Ca6SnPbNF (F-43m)

This crystal was derived from Ca6Pb2NF (Fm-3m) by replacing 50% of the Pb by Sn in an ordered pattern.

The geometry is from HSE06 (our DFT code, 420 eV cutoff) under symmetry constraints. Single-point runs followed with PBEsol+D3(BJ)+SOC (VASP). Values from r2SCAN (our DFT code) and the machine-learned potential SevenNet-0 follow a separate relaxation.

Computing times, on virtual CPUs of a shared AMD EPYC server
Method | k-points | One run
HSE06 (our DFT code) | 5×5×5 | 71 s on 4 CPUs
r2SCAN (our DFT code) | 5×5×5 | 44 s on 1 CPU
PBEsol+D3(BJ)+SOC (VASP) | 5×5×5 | not given
mBEEF (VASP) | 5×5×5 | not given
mBJ (VASP) | 5×5×5 | not given
B3PW91 (VASP) | 3×3×3 | not given
SevenNet-0 | n/a | under 1 s on 1 CPU
One run is the wall time to compute the 10-atom cell from scratch, at fixed geometry with those k-points, plus any analysis of its bands, orbitals and charges, which differs between methods. Semilocal runs correct the energies, forces and stresses of B3PW91 (VASP) for a coarse k-mesh, and a single run's time leaves them out.

Property | Method and value
Band gap (eV) | HSE06 gives 0.63, r2SCAN gives 0.40, PBEsol+D3(BJ)+SOC gives 0.00
Formation energy (eV/atom) | HSE06 gives −1.295, r2SCAN gives −1.426, SevenNet-0 gives −1.241
Volume per atom (Å³) | HSE06 gives 23.81, r2SCAN gives 23.56, SevenNet-0 gives 24.21
Bulk modulus (GPa) | SevenNet-0 gives 42
Harmonic-mean electron mass (m_e) | r2SCAN gives 0.084
Harmonic-mean hole mass (m_e) | r2SCAN gives 0.09
Shear modulus (GPa) | SevenNet-0 gives 17
Debye temperature from elasticity (K) | SevenNet-0 gives 232

In HSE06 the gap is direct. Local-orbital LDA in the program SIESTA disagrees on the Debye temperature from elasticity, giving 369 K. PBEsol in our DFT code disagrees on the Debye temperature from elasticity, giving 351 K.

At 0 K, HSE06 finds no imaginary vibration at the zone centre.

The crystal is cubic (F-43m). Its primitive cell in extended XYZ format, in Å:
10
Lattice="0 4.9193 4.9193 4.9193 0 4.9193 4.9193 4.9193 0" pbc="T T T"
N 0 0 0
F 4.919 4.919 4.919
Ca 2.364 4.919 4.919
Ca 7.475 4.919 4.919
Ca 4.919 2.364 4.919
Ca 4.919 7.475 4.919
Ca 4.919 4.919 2.364
Ca 4.919 4.919 7.475
Sn 2.46 2.46 2.46
Pb 7.379 7.379 7.379